Crystal record: Pr2Ni12As7 (P-6)

The starting structure is Materials Project mp-861597.

VASP relaxed the atoms and the lattice in PBE, with PBE PAW potentials (Ni_pv, As, Pr_3), a 520 eV cutoff, Gaussian smearing of 0.1 eV and 3×3×7 k-points along the computed cell's own vectors. The spins are collinear and spin–orbit coupling is left out, so no moment has an orbital part. An atom's moment is the part within a sphere round it, so the atoms' moments needn't add up to the cell's.

Computing times, on virtual CPUs of a shared Intel Xeon server
Method | k-points | Work | Runs | Total CPU time
PBE (VASP) | 3×3×7 | 1 cell of 21 atoms, relaxed | 4 | 3.1 h
A total includes any relaxation, mostly from another method's geometry, and further runs for band edges, spin states, other properties or references, whose cells and meshes can differ.

The 4f electrons of Pr are frozen in the core, as in Pr³⁺, so no computed moment includes theirs. By Hund's rules the free ion has 3.2 μB, from spin and orbit together, and a crystal's field can lower that. The PBE formation energy is against the pure elements, each relaxed by the same method, and has no fitted corrections. In a test on known compounds, such values lay typically 0.05 eV per atom from measured enthalpies, and over 0.18 in one case of ten. It doesn't show whether the crystal is stable against other compounds.

The crystal is hexagonal (P-6). Its 21-atom cell in POSCAR format:
Pr2Ni12As7
1.0
9.3997 0 0
-4.6998 8.1404 0
0 0 3.9091
Ni As Pr
12 7 2
Direct
0.0409 0.7559 0.5
0.2441 0.285 0.5
0.715 0.9591 0.5
0.103 0.39 0
0.61 0.713 0
0.287 0.897 0
0.8721 0.4293 0.5
0.5707 0.4428 0.5
0.5572 0.1279 0.5
0.814 0.6112 0
0.3888 0.2029 0
0.7971 0.186 0
0.6667 0.3333 0
0.7678 0.7336 0.5
0.2664 0.0342 0.5
0.9658 0.2322 0.5
0.0661 0.6223 0
0.3777 0.4438 0
0.5562 0.9339 0
0 0 0
0.3333 0.6667 0.5

Spin moments in μB, without the 4f electrons of Pr, in the same order of atoms:
PBE: 0.00 0.00 0.00 0.00 0.00 0.00 0.00 0.00 0.00 0.00 0.00 0.00 0.00 0.00 0.00 0.00 0.00 0.00 0.00 0.00 0.00

Net spin moment of the 21-atom cell, without the 4f electrons of Pr: PBE gives 0.00 μB
Formation energy: PBE gives −0.523 eV/atom
Volume: PBE gives 14.24 Å³ per atom

In PBE the state given has no atom with a moment of 0.1 μB or more, and no gap or one of under 0.1 eV. Its spins started with sizes of 1.5 μB on Ni. The crystal was first relaxed from a start with parallel spins, and two other patterns of signs were then tried at that geometry. Both ended with much the same moments as the first. An order that wasn't tried may lie lower. The relaxation kept the symmetry of the atoms and their starting spins. Any distortions of under 0.02 Å were then averaged out.